Relaxed structures: YLuF6

In YLuF6, a fraction x of the F atoms was replaced by Cl. Every composition used one cell of 8 atoms with 6 of these sites, and the atoms and the lattice relaxed.

YLuF6 (Fm-3m), relaxed in r2SCAN (VASP):
{"group": "Fm-3m", "cell": {"a": 8.628}, "sites": [["F", "24e", 0, 0, 0.252], ["Lu", "4b", 0, 0, 0.5], ["Y", "4a", 0, 0, 0]]}

YLuCl2F4 (I4/mmm), relaxed in PBEsol (GPAW):
{"group": "I4/mmm", "cell": {"a": 6.041, "c": 10.421}, "sites": [["Cl", "4e", 0, 0, 0.2528], ["F", "8h", 0.2487, 0.2487, 0.5], ["Lu", "2b", 0, 0, 0.5], ["Y", "2a", 0, 0, 0]]}

YLuCl3F3 (Fmm2), unstable to distortion according to a learned potential, relaxed in PBEsol (GPAW):
{"group": "Fmm2", "cell": {"a": 8.477, "b": 10.369, "c": 9.476}, "sites": [["Cl", "4a", 0, 0, 0.7491], ["Cl", "8c", 0, 0.2477, 0.4965], ["F", "4a", 0, 0, 0.2534], ["F", "8d", 0.2492, 0, 0.5001], ["Lu", "4a", 0, 0, 0.4795], ["Y", "4a", 0, 0, 0.0249]]}

YLuCl5F (I4mm), unstable to distortion according to a learned potential, relaxed in PBEsol (GPAW):
{"group": "I4mm", "cell": {"a": 7.3, "c": 9.423}, "sites": [["Cl", "2a", 0, 0, 0.2502], ["Cl", "8c", 0.248, 0.248, 0.5021], ["F", "2a", 0, 0, 0.7465], ["Lu", "2a", 0, 0, 0.5193], ["Y", "2a", 0, 0, 0.9755]]}

YLuCl6 (Fm-3m), unstable to distortion according to a learned potential, relaxed in PBEsol (GPAW):
{"group": "Fm-3m", "cell": {"a": 10.326}, "sites": [["Cl", "24e", 0, 0, 0.2522], ["Lu", "4b", 0, 0, 0.5], ["Y", "4a", 0, 0, 0]]}
